Relaxed structures: MnSnO3

In MnSnO3, every Mn atom was replaced by Cr, Zn or Pb. Each began in the structure of MnSnO3, and the atoms and the lattice relaxed within its symmetry.

PbSnO3 (R3c), relaxed in PBEsol (GPAW):
{"group": "R3c", "cell": {"a": 5.775, "c": 14.09}, "sites": [["O", "18b", 0.1191, 0.3491, 0.6258], ["Pb", "6a", 0, 0, 0.3188], ["Sn", "6a", 0, 0, 0.0536]]}

ZnSnO3 (R3c), held on the lattice of MnSnO3, relaxed in PBEsol (GPAW):
{"group": "R3c", "cell": {"a": 5.373, "c": 14.059}, "sites": [["O", "18b", 0.0115, 0.3085, 0.0454], ["Sn", "6a", 0, 0, 0.4477], ["Zn", "6a", 0, 0, 0.1661]]}
